Relaxed structures: HgP2

In HgP2, every Hg atom was replaced by Zn or Cd. Each began in the structure of HgP2, and the atoms and the lattice relaxed within its symmetry.

HgP2 (R3m), relaxed in rev-vdW-DF2 (VASP):
{"group": "R3m", "cell": {"a": 3.283, "c": 22.124}, "sites": [["Hg", "3a", 0, 0, 0.9985], ["P", "3a", 0, 0, 0.5236], ["P", "3a", 0, 0, 0.8006]]}

HgP2 (R3m), relaxed in optPBE-vdW (VASP):
{"group": "R3m", "cell": {"a": 3.336, "c": 23.224}, "sites": [["Hg", "3a", 0, 0, 0.998], ["P", "3a", 0, 0, 0.5223], ["P", "3a", 0, 0, 0.8023]]}

HgP2 (R3m), relaxed in LDA (GPAW):
{"group": "R3m", "cell": {"a": 3.204, "c": 21.075}, "sites": [["Hg", "3a", 0, 0, 0.0001], ["P", "3a", 0, 0, 0.2017], ["P", "3a", 0, 0, 0.4756]]}

ZnP2 (R3m), relaxed in rev-vdW-DF2 (VASP):
{"group": "R3m", "cell": {"a": 3.339, "c": 15.038}, "sites": [["P", "3a", 0, 0, 0.5402], ["P", "3a", 0, 0, 0.7834], ["Zn", "3a", 0, 0, 0.999]]}

ZnP2 (R3m), relaxed in optPBE-vdW (VASP):
{"group": "R3m", "cell": {"a": 3.391, "c": 15.295}, "sites": [["P", "3a", 0, 0, 0.2155], ["P", "3a", 0, 0, 0.4613], ["Zn", "3a", 0, 0, 0.0006]]}

ZnP2 (R3m), relaxed in LDA (GPAW):
{"group": "R3m", "cell": {"a": 3.267, "c": 14.66}, "sites": [["P", "3a", 0, 0, 0.218], ["P", "3a", 0, 0, 0.4581], ["Zn", "3a", 0, 0, 0.0013]]}

CdP2 (R3m), unstable to distortion according to a learned potential, relaxed in r2SCAN+rVV10 (VASP):
{"group": "R3m", "cell": {"a": 3.191, "c": 22.023}, "sites": [["Cd", "3a", 0, 0, 0.0014], ["P", "3a", 0, 0, 0.5222], ["P", "3a", 0, 0, 0.799]]}

CdP2 (R3m), unstable to distortion according to a learned potential, relaxed in rev-vdW-DF2 (VASP):
{"group": "R3m", "cell": {"a": 3.227, "c": 21.846}, "sites": [["Cd", "3a", 0, 0, 0.001], ["P", "3a", 0, 0, 0.5231], ["P", "3a", 0, 0, 0.7985]]}

CdP2 (R3m), unstable to distortion according to a learned potential, relaxed in optPBE-vdW (VASP):
{"group": "R3m", "cell": {"a": 3.28, "c": 22.661}, "sites": [["Cd", "3a", 0, 0, 0.0003], ["P", "3a", 0, 0, 0.5222], ["P", "3a", 0, 0, 0.8001]]}

CdP2 (R3m), unstable to distortion according to a learned potential, relaxed in LDA (GPAW):
{"group": "R3m", "cell": {"a": 3.148, "c": 20.988}, "sites": [["Cd", "3a", 0, 0, 0.0032], ["P", "3a", 0, 0, 0.5234], ["P", "3a", 0, 0, 0.796]]}

ZnP2 (R3m), held on the lattice of HgP2, relaxed in r2SCAN+rVV10 (VASP):
{"group": "R3m", "cell": {"a": 3.263, "c": 22.226}, "sites": [["P", "3a", 0, 0, 0.2039], ["P", "3a", 0, 0, 0.4819], ["Zn", "3a", 0, 0, 0.9916]]}

ZnP2 (R3m), held on the lattice of HgP2, relaxed in rev-vdW-DF2 (VASP):
{"group": "R3m", "cell": {"a": 3.283, "c": 22.116}, "sites": [["P", "3a", 0, 0, 0.2021], ["P", "3a", 0, 0, 0.4788], ["Zn", "3a", 0, 0, 0.9964]]}

ZnP2 (R3m), held on the lattice of HgP2, relaxed in optPBE-vdW (VASP):
{"group": "R3m", "cell": {"a": 3.337, "c": 23.222}, "sites": [["P", "3a", 0, 0, 0.1992], ["P", "3a", 0, 0, 0.4791], ["Zn", "3a", 0, 0, 0.9991]]}

ZnP2 (R3m), held on the lattice of HgP2, relaxed in LDA (GPAW):
{"group": "R3m", "cell": {"a": 3.206, "c": 20.965}, "sites": [["P", "3a", 0, 0, 0.5168], ["P", "3a", 0, 0, 0.7897], ["Zn", "3a", 0, 0, 0.0161]]}
